SrCr2O4 (Pmn21)

The starting structure is Materials Project mp-540583.

Method
VASP relaxed the atoms and the lattice in PBE+U, with PBE PAW potentials (O, Cr_pv, Sr_sv), a 520 eV cutoff, Gaussian smearing of 0.05 eV, U = 3.7 eV on Cr d and 4×2×4 k-points along the computed cell's own vectors. r2SCAN was run once at that geometry, with no U, from the same starting spins. Its potential for Cr has the 3p shell in the core. The spins are collinear and spin–orbit coupling is left out, so no moment has an orbital part. An atom's moment is the part within a sphere round it, so the atoms' moments needn't add up to the cell's. In a test, such moments on V to Ni lay typically 0.2 to 0.4 μB from measured ordered moments. In a test, a search of spin orders like the one below ended with antiparallel spins for three in four known antiferromagnets, and with parallel ones for seven in eight ferromagnets.

Computing times, on virtual CPUs of a shared Intel Xeon server
Method | k-points | Work | Runs | Total CPU time
PBE+U (VASP) | 4×2×4 | 1 cell of 28 atoms, relaxed | 6 | 4.2 h
r2SCAN (VASP) | 4×2×4 | 1 cell of 28 atoms, fixed geometry | 1 | 77 min
A total includes any relaxation, mostly from another method's geometry, and further runs for band edges, spin states, other properties or references, whose cells and meshes can differ.

The relaxed crystal lies within 0.1 Å of the higher symmetry Pmmn. In a test of crystals so near a higher symmetry, about one in twenty had stopped over 1 meV per atom short of its minimum. The PBE+U formation energy is against the pure elements, each relaxed by the same method but with no U on Cr. It includes the fitted corrections of Wang et al. (2021) that the Materials Project uses: −0.687 eV for each O and −1.999 eV for each Cr. In a test on known compounds, such values lay typically 0.05 eV per atom from measured enthalpies, and over 0.18 in one case of ten. It doesn't show whether the crystal is stable against other compounds.

Structure
The crystal is orthorhombic (Pmn21). Its 28-atom cell in JSON:
{"lattice_angstrom": [[5.9959, 0.0, 0.0], [0.0, 11.7503, 0.0], [0.0, 0.0, 5.2234]], "species": ["O", "O", "O", "O", "O", "O", "O", "O", "O", "O", "O", "O", "O", "O", "O", "O", "Cr", "Cr", "Cr", "Cr", "Cr", "Cr", "Cr", "Cr", "Sr", "Sr", "Sr", "Sr"], "fractional": [[0.502, 0.158, 0.3365], [0.502, 0.842, 0.3365], [0.002, 0.342, 0.6635], [0.002, 0.658, 0.6635], [0.5018, 0.335, 0.6746], [0.5018, 0.665, 0.6746], [0.0018, 0.165, 0.3254], [0.0018, 0.835, 0.3254], [0.2517, 0.3449, 0.1654], [0.7456, 0.6553, 0.1662], [0.7517, 0.1551, 0.8346], [0.2456, 0.8447, 0.8338], [0.2456, 0.1553, 0.8338], [0.7517, 0.8449, 0.8346], [0.7456, 0.3447, 0.1662], [0.2517, 0.6551, 0.1654], [0.4983, 0.7572, 0.0041], [0.9983, 0.7428, 0.9959], [0.2516, 0.2502, 0.4994], [0.7516, 0.2498, 0.5006], [0.4983, 0.2428, 0.0041], [0.9983, 0.2572, 0.9959], [0.7516, 0.7502, 0.5006], [0.2516, 0.7498, 0.4994], [0.9989, 0.5, 0.3607], [0.4989, 0.0, 0.6393], [0.999, 0.0, 0.0439], [0.499, 0.5, 0.9561]]}

Spin moments in μB, in the same order of atoms:
PBE+U: 0.01 −0.01 −0.01 0.01 0.01 −0.01 −0.01 0.01 −0.01 −0.01 0.01 0.01 −0.01 −0.01 0.01 0.01 2.92 −2.92 2.92 −2.92 −2.92 2.92 2.92 −2.92 0.00 0.00 0.00 0.00
r2SCAN: 0.00 0.00 0.00 0.00 0.00 0.00 0.00 0.00 0.00 0.00 0.00 0.00 0.00 0.00 0.00 0.00 2.85 −2.85 2.85 −2.85 −2.85 2.85 2.85 −2.85 0.00 0.00 0.00 0.00

Results
Net spin moment of the 28-atom cell: PBE+U gives 0.00 μB, r2SCAN gives 0.00 μB
Formation energy: PBE+U gives −2.665 eV/atom
Volume: PBE+U gives 13.14 Å³ per atom

In PBE+U the state given has antiparallel spins that cancel, and a gap at the computed k-points. Its spins started with sizes of 4 μB on Cr. The crystal was first relaxed from a start with parallel spins, and two other patterns of signs were then tried at that geometry. The lower lay 11 meV per atom of Cr below the first state, so it was relaxed in its turn and is the one given. The first had parallel spins, with a net moment of 24.00 μB for this cell. An order that wasn't tried may lie lower. The relaxation kept the symmetry of the atoms and their starting spins. Any distortions of under 0.02 Å were then averaged out. The crystal started in the space group Pmmn and ended in Pmn21. That change may belong to this one state at 0 K, and need not be seen in a sample.